Relaxed structures: PbC

The crystal structure of PbC was changed from R-3m to WC type, NiAs type or rocksalt. The composition was held, and the atoms and the lattice relaxed within each structure's symmetry.

PbC (P-6m2), unstable to distortion according to a learned potential, relaxed in LDA (VASP):
{"group": "P-6m2", "cell": {"a": 3.448, "c": 3.168}, "sites": [["C", "1d", "1/3", "2/3", 0.5], ["Pb", "1a", 0, 0, 0]]}

PbC (P63/mmc), unstable to distortion according to a learned potential, relaxed in LDA (VASP):
{"group": "P6_3/mmc", "cell": {"a": 3.469, "c": 6.18}, "sites": [["C", "2c", "1/3", "2/3", 0.25], ["Pb", "2a", 0, 0, 0]]}
